Orthorhombic Y2Ir2Cu from first principles

The starting structure is a calculated one from the Alexandria database (agm005833608).

How was it computed?
Structure relaxed by r2SCAN in our DFT code. Relaxed separately: the hybrid HSE06 (our DFT code), PBEsol (our DFT code) and the machine-learned potential MACE-MPA-0.

Computing times, on virtual CPUs of a shared AMD EPYC server
Method | k-points | One run
r2SCAN (our DFT code) | 10×10×10 | 96 s on 1 CPU
PBEsol (our DFT code) | 10×10×10 | 45 s on 1 CPU
HLE17 (VASP) | 10×10×10 | not given
r2SCAN+SOC (our DFT code) | 10×10×10 | 2.1 min on 2 CPUs
HSE06 (our DFT code) | 8×8×8 | 1.7 min on 6 CPUs
MACE-MPA-0 | n/a | under 1 s on 1 CPU
One run is the wall time to compute the 5-atom cell from scratch, at fixed geometry with those k-points, plus any analysis of its bands, orbitals and charges, which differs between methods.

HSE06 tends to make a metal's bands too wide and its moments too large, so a GGA is often nearer to measurement. The density of states is a broadened average over interpolated bands, and can be 20% or more from the value at the Fermi level itself.

Where are the atoms?
data_Y2Ir2Cu
_symmetry_space_group_name_H-M 'Immm'
_symmetry_Int_Tables_number 71
_cell_length_a 4.191
_cell_length_b 5.675
_cell_length_c 8.199
_cell_angle_alpha 90
_cell_angle_beta 90
_cell_angle_gamma 90
loop_
_atom_site_label
_atom_site_fract_x
_atom_site_fract_y
_atom_site_fract_z
Cu1 0.5 0 0
Y1 0 0 0.2941
Ir1 0 0.271 0

What is known of its stability?
At 0 K, r2SCAN finds no imaginary vibration at the zone centre.

What does the calculation predict?
Property | r2SCAN | HSE06 | PBEsol | MACE-MPA-0
Formation energy (eV/atom) | −0.727 | −0.744 | −0.623 | −0.666
Volume per atom (Å³) | 19.50 | 19.52 | 19.04 | 19.93
Bulk modulus (GPa) | n/a | 126 | 137 | 112
Density of states at E_F (states/eV per atom) | 0.56 | 0.42 | 0.61 | n/a
Shear modulus (GPa) | n/a | 39 | 43 | 40
Debye temperature from elasticity (K) | n/a | 240 | 248 | 240
Highest phonon at Γ (cm⁻¹) | 207 | 206 | 221 | 193

It has no band gap in r2SCAN, and the states at the Fermi level are mainly Ir d and Y d. It has none in HSE06 either.